Relaxed structures: LiAlSi2O6

Films of LiAlSi2O6 with (001) faces were cut to different thicknesses. Each has the bulk's composition, and bare surfaces. The in-plane lattice was held at the bulk's, and all atoms relaxed.

LiAlSi2O6 (C2/c), relaxed in HSE06:
{"group": "C2/c", "cell": {"a": 9.521, "b": 8.386, "c": 5.222, "beta": 110.6}, "sites": [["Al", "4e", 0, 0.4061, 0.25], ["Li", "4e", 0, 0.2302, 0.75], ["O", "8f", 0.1093, 0.4172, 0.6413], ["O", "8f", 0.1345, 0.2665, 0.2011], ["O", "8f", 0.1453, 0.0175, 0.9351], ["Si", "8f", 0.2067, 0.0934, 0.2417]]}

LiAlSi2O6 (C2/c), relaxed in r2SCAN:
{"group": "C2/c", "cell": {"a": 9.495, "b": 8.387, "c": 5.221, "beta": 110.42}, "sites": [["Al", "4e", 0, 0.4071, 0.25], ["Li", "4e", 0, 0.2284, 0.75], ["O", "8f", 0.1095, 0.4171, 0.6416], ["O", "8f", 0.1348, 0.2673, 0.1998], ["O", "8f", 0.1441, 0.0158, 0.9367], ["Si", "8f", 0.2061, 0.0937, 0.2417]]}

LiAlSi2O6 (C2/c), relaxed in r2SCAN+D3(BJ):
{"group": "C2/c", "cell": {"a": 9.458, "b": 8.354, "c": 5.205, "beta": 110.35}, "sites": [["Al", "4e", 0, 0.4079, 0.25], ["Li", "4e", 0, 0.2274, 0.75], ["O", "8f", 0.1093, 0.4165, 0.6422], ["O", "8f", 0.1353, 0.2684, 0.1996], ["O", "8f", 0.1432, 0.0157, 0.9362], ["Si", "8f", 0.206, 0.094, 0.2414]]}

The (001) surface of LiAlSi2O6 (C2/c), 4.9 Å film, relaxed in HSE06:
20
Lattice="6.3443 -0.0015 0 -0.8007 6.2936 0 0 0 17.2702" pbc="T T F"
O 5.541 1.719 6.098
Li 0.893 2.22 6.282
O 2.968 2.61 6.346
O 2.847 6.085 6.455
Si 4.128 1.37 6.673
Al 2.795 4.369 6.812
O 1.043 4.118 7.297
O 4.511 4.205 7.855
Si -0.188 4.549 8.225
O 4.174 1.53 8.372
O -0.001 5.97 8.898
Si 4.36 2.951 9.045
O -0.338 3.295 9.415
O 3.13 3.381 9.973
Al 1.378 3.131 10.458
Si 0.044 6.13 10.597
O 1.325 1.415 10.815
O 1.205 4.89 10.924
Li 3.28 5.28 10.988
O 4.976 5.779 11.172

The (001) surface of LiAlSi2O6 (C2/c), 4.9 Å film, relaxed in PBEsol:
20
Lattice="6.3485 -0.0003 0 -0.8001 6.2979 0 0 0 17.2702" pbc="T T F"
O 5.566 1.714 6.124
Li 0.921 2.197 6.325
O 2.971 2.595 6.359
O 2.849 6.079 6.458
Si 4.143 1.358 6.69
Al 2.81 4.36 6.823
O 1.051 4.1 7.295
O 4.514 4.206 7.847
Si -0.182 4.558 8.221
O 4.171 1.503 8.404
O 0.006 6.003 8.866
Si 4.359 2.948 9.049
O -0.337 3.3 9.423
O 3.126 3.406 9.976
Al 1.367 3.146 10.447
Si 0.034 6.148 10.58
O 1.328 1.427 10.812
O 1.206 4.911 10.911
Li 3.256 5.309 10.945
O 4.959 5.791 11.146

The (001) surface of LiAlSi2O6 (C2/c), 4.9 Å film, relaxed in r2SCAN:
20
Lattice="6.3339 0.0086 0 -0.7894 6.2845 0 0 0 17.2702" pbc="T T F"
O 5.554 1.702 6.131
Li 0.925 2.182 6.313
O 2.977 2.592 6.358
O 2.851 6.071 6.469
Si 4.135 1.356 6.694
Al 2.805 4.353 6.822
O 1.051 4.1 7.298
O 4.507 4.199 7.85
Si -0.183 4.547 8.216
O 4.173 1.519 8.398
O 0.005 5.978 8.873
Si 4.361 2.95 9.055
O -0.33 3.298 9.42
O 3.127 3.397 9.972
Al 1.373 3.144 10.448
Si 0.043 6.141 10.576
O 1.327 1.427 10.802
O 1.201 4.905 10.912
Li 3.253 5.315 10.957
O 4.958 5.803 11.14

The (001) surface of LiAlSi2O6 (C2/c), 4.9 Å film, relaxed in r2SCAN+D3(BJ):
20
Lattice="6.3101 0.0078 0 -0.7872 6.2608 0 0 0 17.2702" pbc="T T F"
O 5.55 1.687 6.148
Li 0.941 2.158 6.335
O 2.971 2.574 6.356
O 2.84 6.042 6.463
Si 4.126 1.343 6.699
Al 2.799 4.33 6.821
O 1.051 4.078 7.3
O 4.489 4.182 7.849
Si -0.181 4.533 8.213
O 4.152 1.503 8.404
O 0.009 5.965 8.866
Si 4.342 2.935 9.057
O -0.327 3.286 9.421
O 3.111 3.39 9.97
Al 1.363 3.139 10.449
Si 0.035 6.125 10.571
O 1.321 1.427 10.807
O 1.19 4.894 10.914
Li 3.22 5.31 10.935
O 4.922 5.789 11.122

The (001) surface of LiAlSi2O6 (C2/c), 7.4 Å film, relaxed in HSE06:
30
Lattice="6.3443 -0.0015 0 -0.8007 6.2936 0 0 0 19.7207" pbc="T T F"
O 5.432 1.302 6.428
Li 0.854 1.587 6.586
O 2.845 2.238 6.842
Si 4.042 1.087 7.11
O 4.731 4.117 7.145
O 2.657 5.833 7.165
Al 2.936 4.045 7.349
O 1.084 3.817 7.96
Si -0.406 4.441 8.055
O -0.282 6.013 8.489
O 4.293 1.368 8.838
O 3.131 3.788 9.286
O 5.72 3.566 9.59
Si 4.298 2.709 9.711
Al 1.341 3.595 9.86
Li 3.422 5.957 9.86
Si 0.89 0.123 10.01
O 1.562 1.642 10.131
O 1.307 5.395 10.435
O 5.105 6.241 10.882
O 3.945 2.29 11.232
Si 2.4 1.968 11.666
O 1.594 3.368 11.76
Al 1.587 5.234 12.372
O 2.233 0.73 12.576
O 3.396 5.182 12.555
Si 4.857 5.957 12.611
O -0.194 4.915 12.878
Li 5.755 2.857 13.135
O 5.696 1.069 13.292

The (001) surface of LiAlSi2O6 (C2/c), 7.4 Å film, relaxed in PBEsol:
30
Lattice="6.3485 -0.0003 0 -0.8001 6.2979 0 0 0 19.7207" pbc="T T F"
O 5.451 1.3 6.432
Li 0.875 1.569 6.63
O 2.843 2.234 6.85
Si 4.054 1.085 7.117
O 4.735 4.113 7.121
O 2.651 5.834 7.179
Al 2.937 4.043 7.35
O 1.088 3.804 7.95
Si -0.407 4.447 8.043
O -0.271 6.035 8.459
O 4.303 1.359 8.856
O 3.138 3.803 9.292
O 5.731 3.584 9.601
Si 4.306 2.712 9.723
Al 1.338 3.593 9.86
Li 3.403 5.937 9.86
Si 0.891 0.128 9.998
O 1.576 1.651 10.12
O 1.32 5.404 10.429
O 5.097 6.252 10.864
O 3.964 2.304 11.262
Si 2.405 1.969 11.677
O 1.579 3.371 11.771
Al 1.583 5.235 12.371
O 3.396 5.177 12.542
O 2.227 0.73 12.6
Si 4.857 5.971 12.604
O -0.199 4.914 12.87
Li 5.738 2.878 13.091
O 5.695 1.086 13.289

The (001) surface of LiAlSi2O6 (C2/c), 7.4 Å film, relaxed in r2SCAN:
30
Lattice="6.3339 0.0086 0 -0.7894 6.2845 0 0 0 19.7207" pbc="T T F"
O 5.433 1.293 6.438
Li 0.874 1.557 6.614
O 2.848 2.234 6.859
Si 4.045 1.086 7.128
O 4.728 4.117 7.137
O 2.655 5.829 7.196
Al 2.934 4.039 7.358
O 1.089 3.805 7.954
Si -0.398 4.439 8.045
O -0.265 6.016 8.469
O 4.304 1.374 8.854
O 3.136 3.79 9.294
O 5.722 3.583 9.598
Si 4.307 2.715 9.727
Al 1.342 3.589 9.86
Li 3.408 5.934 9.86
Si 0.89 0.136 9.994
O 1.573 1.649 10.123
O 1.315 5.395 10.427
O 5.105 6.257 10.867
O 3.952 2.301 11.251
Si 2.404 1.97 11.676
O 1.588 3.366 11.767
Al 1.587 5.225 12.363
O 3.399 5.174 12.525
O 2.228 0.731 12.583
Si 4.852 5.965 12.593
O -0.192 4.912 12.862
Li 5.718 2.878 13.106
O 5.672 1.082 13.283

The (001) surface of LiAlSi2O6 (C2/c), 7.4 Å film, relaxed in r2SCAN+D3(BJ):
30
Lattice="6.3101 0.0078 0 -0.7872 6.2608 0 0 0 19.7207" pbc="T T F"
O 5.421 1.283 6.447
Li 0.883 1.535 6.643
O 2.835 2.22 6.866
Si 4.034 1.078 7.135
O 4.711 4.099 7.133
O 2.638 5.804 7.201
Al 2.92 4.019 7.36
O 1.086 3.783 7.954
Si -0.395 4.425 8.042
O -0.26 6.002 8.462
O 4.291 1.364 8.861
O 3.127 3.78 9.297
O 5.704 3.575 9.6
Si 4.294 2.705 9.732
Al 1.337 3.576 9.86
Li 3.386 5.902 9.86
Si 0.887 0.139 9.989
O 1.572 1.648 10.121
O 1.314 5.378 10.424
O 5.08 6.236 10.859
O 3.944 2.298 11.258
Si 2.397 1.965 11.679
O 1.574 3.354 11.767
Al 1.577 5.203 12.361
O 3.383 5.147 12.519
O 2.218 0.728 12.587
Si 4.829 5.945 12.585
O -0.198 4.892 12.855
Li 5.68 2.877 13.077
O 5.645 1.086 13.274

The (001) surface of LiAlSi2O6 (C2/c), 9.8 Å film, relaxed in HSE06:
40
Lattice="6.3443 -0.0015 0 -0.8007 6.2936 0 0 0 22.1713" pbc="T T F"
O 5.376 1.24 6.424
Li 0.787 1.541 6.723
O 2.785 2.163 6.843
Si 4.005 1.064 7.139
O 4.657 4.021 7.125
O 2.65 5.794 7.339
Al 2.871 3.953 7.355
O 1.023 3.767 7.893
Si -0.472 4.365 8.027
O -0.379 5.931 8.434
O 4.25 1.374 8.865
O 3.065 3.757 9.295
Li 2.988 5.874 9.319
O 5.657 3.564 9.576
Si 4.245 2.705 9.74
O 1.366 1.67 9.784
Al 1.288 3.437 9.839
Si 0.878 0.177 9.89
O 1.221 5.363 10.408
O 5.902 0.013 10.859
O 4.046 2.4 11.312
O 1.581 3.344 11.763
Si 2.725 2.237 12.282
Al 1.515 5.271 12.332
O 2.237 0.744 12.387
Si 4.902 6.001 12.431
O 3.489 5.142 12.596
Li -0.186 2.834 12.852
O -0.263 4.95 12.876
O 5.697 1.039 13.306
O 3.181 2.777 13.738
Si 3.274 4.342 14.145
O 1.779 4.94 14.278
O 0.152 2.913 14.833
Al -0.069 4.754 14.817
Si 5.942 1.349 15.033
O 4.49 4.686 15.046
O 0.817 0.251 15.329
Li 2.815 0.873 15.448
O 4.571 1.173 15.748

The (001) surface of LiAlSi2O6 (C2/c), 9.8 Å film, relaxed in PBEsol:
40
Lattice="6.3485 -0.0003 0 -0.8001 6.2979 0 0 0 22.1713" pbc="T T F"
O 5.398 1.239 6.418
Li 0.808 1.523 6.768
O 2.787 2.16 6.85
Si 4.021 1.063 7.14
O 4.666 4.016 7.102
O 2.653 5.795 7.349
Al 2.877 3.954 7.354
O 1.031 3.759 7.886
Si -0.469 4.371 8.016
O -0.369 5.953 8.407
O 4.273 1.368 8.878
O 3.075 3.773 9.301
Li 3.027 5.872 9.342
O 5.671 3.583 9.588
Si 4.255 2.71 9.75
O 1.389 1.677 9.782
Al 1.29 3.448 9.84
Si 0.884 0.18 9.882
O 1.233 5.365 10.404
O 5.887 0.009 10.836
O 4.067 2.407 11.335
O 1.572 3.349 11.768
Si 2.721 2.236 12.289
Al 1.515 5.266 12.332
O 2.217 0.74 12.389
Si 4.899 6.004 12.421
O 3.483 5.13 12.584
Li -0.221 2.842 12.829
O -0.27 4.941 12.87
O 5.681 1.048 13.294
O 3.175 2.761 13.764
Si 3.275 4.343 14.155
O 1.774 4.956 14.285
O 0.153 2.919 14.822
Al -0.071 4.76 14.818
Si 5.933 1.353 15.031
O 4.488 4.698 15.07
O 0.819 0.256 15.321
Li 2.798 0.893 15.403
O 4.556 1.177 15.753

The (001) surface of LiAlSi2O6 (C2/c), 9.8 Å film, relaxed in r2SCAN:
40
Lattice="6.3339 0.0086 0 -0.7894 6.2845 0 0 0 22.1713" pbc="T T F"
O 5.378 1.234 6.438
Li 0.806 1.512 6.761
O 2.788 2.157 6.863
O 4.654 4.018 7.118
Si 4.008 1.06 7.157
Al 2.869 3.949 7.363
O 2.652 5.788 7.364
O 1.029 3.757 7.889
Si -0.465 4.359 8.017
O -0.367 5.928 8.417
O 4.263 1.376 8.884
O 3.07 3.757 9.307
Li 3.032 5.863 9.356
O 5.658 3.581 9.584
O 1.365 1.672 9.779
Si 4.253 2.71 9.756
Al 1.291 3.439 9.842
Si 0.874 0.18 9.877
O 1.228 5.361 10.405
O 5.876 0.016 10.838
O 4.059 2.409 11.333
O 1.583 3.34 11.766
Si 2.727 2.237 12.295
Al 1.52 5.262 12.329
O 2.236 0.745 12.392
Si 4.892 6 12.415
O 3.487 5.129 12.588
Li -0.22 2.838 12.815
O -0.259 4.945 12.864
O 5.672 1.049 13.287
O 3.178 2.773 13.754
Si 3.276 4.343 14.154
O 1.782 4.944 14.282
O 0.159 2.913 14.808
Al -0.058 4.753 14.809
Si 5.927 1.365 15.014
O 4.492 4.692 15.053
O 0.813 0.259 15.308
Li 2.794 0.905 15.411
O 4.557 1.191 15.734

The (001) surface of LiAlSi2O6 (C2/c), 9.8 Å film, relaxed in r2SCAN+D3(BJ):
40
Lattice="6.3101 0.0078 0 -0.7872 6.2608 0 0 0 22.1713" pbc="T T F"
O 5.367 1.225 6.449
Li 0.815 1.491 6.794
O 2.777 2.143 6.876
O 4.638 3.999 7.119
Si 3.999 1.052 7.169
Al 2.857 3.93 7.371
O 2.64 5.762 7.378
O 1.028 3.736 7.894
Si -0.46 4.343 8.018
O -0.359 5.913 8.412
O 4.256 1.369 8.895
O 3.064 3.748 9.317
Li 3.036 5.837 9.374
O 5.642 3.574 9.592
O 1.369 1.669 9.783
Si 4.242 2.7 9.767
Al 1.287 3.432 9.847
Si 0.873 0.181 9.876
O 1.229 5.342 10.404
O 5.846 0.014 10.828
O 4.051 2.401 11.343
O 1.571 3.326 11.767
Si 2.714 2.226 12.296
Al 1.512 5.235 12.325
O 2.218 0.738 12.388
Si 4.867 5.976 12.404
O 3.468 5.101 12.579
Li -0.236 2.831 12.797
O -0.264 4.92 12.855
O 5.641 1.046 13.276
O 3.159 2.755 13.759
Si 3.26 4.324 14.153
O 1.772 4.932 14.277
O 0.16 2.906 14.793
Al -0.058 4.738 14.801
Si 5.898 1.362 15.002
O 4.472 4.677 15.052
O 0.81 0.264 15.295
Li 2.772 0.916 15.377
O 4.53 1.19 15.723
